Relaxed structures: K6ZnS4

A uniaxial stress strained K6ZnS4 along [11-20]. Positive strain is tensile. Indices refer to the conventional cell of the ordered crystal (P63mc). The atoms and the rest of the lattice relaxed, so that the only stress is the imposed one.

K6ZnS4 (P63mc), relaxed in PBEsol (VASP):
{"group": "P6_3mc", "cell": {"a": 9.707, "c": 7.575}, "sites": [["K", "6c", 0.0561, 0.5281, 0.8637], ["K", "6c", 0.1472, 0.2944, 0.5413], ["S", "2b", "1/3", "2/3", 0.5655], ["S", "6c", 0.1977, 0.3954, 0.1503], ["Zn", "2b", "1/3", "2/3", 0.2484]]}

K6ZnS4 (P63mc), -1.5% uniaxial strain along [11-20], relaxed in PBEsol (VASP):
{"group": "Cmc2_1", "cell": {"a": 9.561, "b": 16.88, "c": 7.613}, "sites": [["K", "4a", 0, 0.1479, 0.9608], ["K", "4a", 0, 0.4714, 0.6371], ["K", "8b", 0.2077, 0.2641, 0.6356], ["K", "8b", 0.2187, 0.0737, 0.4598], ["S", "4a", 0, 0.1991, 0.3483], ["S", "4a", 0, 0.3333, 0.9349], ["S", "8b", 0.205, 0.4021, 0.3489], ["Zn", "4a", 0, 0.3343, 0.2508]]}

K6ZnS4 (P63mc), -1.5% uniaxial strain along [11-20], relaxed in PBE (CP2K):
{"group": "Cmc2_1", "cell": {"a": 9.725, "b": 17.175, "c": 7.772}, "sites": [["K", "4a", 0, 0.1476, 0.9617], ["K", "4a", 0, 0.4706, 0.6366], ["K", "8b", 0.2066, 0.2645, 0.6349], ["K", "8b", 0.2192, 0.0737, 0.4612], ["S", "4a", 0, 0.1986, 0.3476], ["S", "4a", 0, 0.3331, 0.9353], ["S", "8b", 0.205, 0.402, 0.3482], ["Zn", "4a", 0, 0.3337, 0.2506]]}

K6ZnS4 (P63mc), -0.75% uniaxial strain along [11-20], relaxed in PBEsol (VASP):
{"group": "Cmc2_1", "cell": {"a": 9.633, "b": 16.846, "c": 7.594}, "sites": [["K", "4a", 0, 0.1475, 0.9597], ["K", "4a", 0, 0.4717, 0.6367], ["K", "8b", 0.2079, 0.2641, 0.636], ["K", "8b", 0.2198, 0.0737, 0.4592], ["S", "4a", 0, 0.1984, 0.349], ["S", "4a", 0, 0.3333, 0.9347], ["S", "8b", 0.2042, 0.4016, 0.3493], ["Zn", "4a", 0, 0.3338, 0.2512]]}

K6ZnS4 (P63mc), -0.75% uniaxial strain along [11-20], relaxed in PBE (CP2K):
{"group": "Cmc2_1", "cell": {"a": 9.799, "b": 17.141, "c": 7.753}, "sites": [["K", "4a", 0, 0.1475, 0.9606], ["K", "4a", 0, 0.4709, 0.636], ["K", "8b", 0.2067, 0.2645, 0.6352], ["K", "8b", 0.2201, 0.0737, 0.4605], ["S", "4a", 0, 0.198, 0.3483], ["S", "4a", 0, 0.3332, 0.9353], ["S", "8b", 0.2044, 0.4016, 0.3486], ["Zn", "4a", 0, 0.3335, 0.2516]]}

K6ZnS4 (P63mc), +0.75% uniaxial strain along [11-20], relaxed in PBEsol (VASP):
{"group": "Cmc2_1", "cell": {"a": 9.779, "b": 16.776, "c": 7.556}, "sites": [["K", "4a", 0, 0.1469, 0.4578], ["K", "4a", 0, 0.4722, 0.136], ["K", "8b", 0.2079, 0.264, 0.1367], ["K", "8b", 0.2219, 0.0736, 0.9581], ["S", "4a", 0, 0.1969, 0.8505], ["S", "4a", 0, 0.3333, 0.4344], ["S", "8b", 0.2027, 0.4007, 0.8501], ["Zn", "4a", 0, 0.3328, 0.7519]]}

K6ZnS4 (P63mc), +0.75% uniaxial strain along [11-20], relaxed in PBE (CP2K):
{"group": "Cmc2_1", "cell": {"a": 9.947, "b": 17.07, "c": 7.719}, "sites": [["K", "4a", 0, 0.1472, 0.4594], ["K", "4a", 0, 0.4713, 0.135], ["K", "8b", 0.2066, 0.2644, 0.1358], ["K", "8b", 0.2218, 0.0736, 0.9595], ["S", "4a", 0, 0.197, 0.8497], ["S", "4a", 0, 0.3335, 0.435], ["S", "8b", 0.2031, 0.4009, 0.8493], ["Zn", "4a", 0, 0.3332, 0.7521]]}

K6ZnS4 (P63mc), +1.5% uniaxial strain along [11-20], relaxed in PBEsol (VASP):
{"group": "Cmc2_1", "cell": {"a": 9.852, "b": 16.74, "c": 7.538}, "sites": [["K", "4a", 0, 0.1466, 0.4569], ["K", "4a", 0, 0.4725, 0.1356], ["K", "8b", 0.2078, 0.2639, 0.1371], ["K", "8b", 0.2229, 0.0735, 0.9576], ["S", "4a", 0, 0.1962, 0.8513], ["S", "4a", 0, 0.3333, 0.4341], ["S", "8b", 0.2019, 0.4003, 0.8504], ["Zn", "4a", 0, 0.3322, 0.7523]]}

K6ZnS4 (P63mc), +1.5% uniaxial strain along [11-20], relaxed in PBE (CP2K):
{"group": "Cmc2_1", "cell": {"a": 10.021, "b": 17.034, "c": 7.702}, "sites": [["K", "4a", 0, 0.147, 0.4589], ["K", "4a", 0, 0.4715, 0.1345], ["K", "8b", 0.2064, 0.2644, 0.1362], ["K", "8b", 0.2226, 0.0735, 0.9591], ["S", "4a", 0, 0.1964, 0.8504], ["S", "4a", 0, 0.3336, 0.4348], ["S", "8b", 0.2025, 0.4006, 0.8496], ["Zn", "4a", 0, 0.333, 0.7522]]}

K6ZnS4 (P63mc), +1.5% uniaxial strain along [11-20], other dimensions held, relaxed in PBEsol (VASP):
{"group": "Cmc2_1", "cell": {"a": 9.852, "b": 16.812, "c": 7.574}, "sites": [["K", "4a", 0, 0.1471, 0.4578], ["K", "4a", 0, 0.4722, 0.1355], ["K", "8b", 0.2076, 0.264, 0.1367], ["K", "8b", 0.2228, 0.0737, 0.9582], ["S", "4a", 0, 0.1969, 0.8507], ["S", "4a", 0, 0.3334, 0.4347], ["S", "8b", 0.2019, 0.4004, 0.85], ["Zn", "4a", 0, 0.3326, 0.752]]}

K6ZnS4 (P63mc), +1.5% uniaxial strain along [11-20], other dimensions held, relaxed in PBE (CP2K):
{"group": "Cmc2_1", "cell": {"a": 10.021, "b": 17.1, "c": 7.737}, "sites": [["K", "4a", 0, 0.1474, 0.4596], ["K", "4a", 0, 0.4713, 0.1344], ["K", "8b", 0.2062, 0.2645, 0.1357], ["K", "8b", 0.2227, 0.0737, 0.9597], ["S", "4a", 0, 0.1969, 0.8499], ["S", "4a", 0, 0.3336, 0.4352], ["S", "8b", 0.2025, 0.4006, 0.8492], ["Zn", "4a", 0, 0.3331, 0.7521]]}
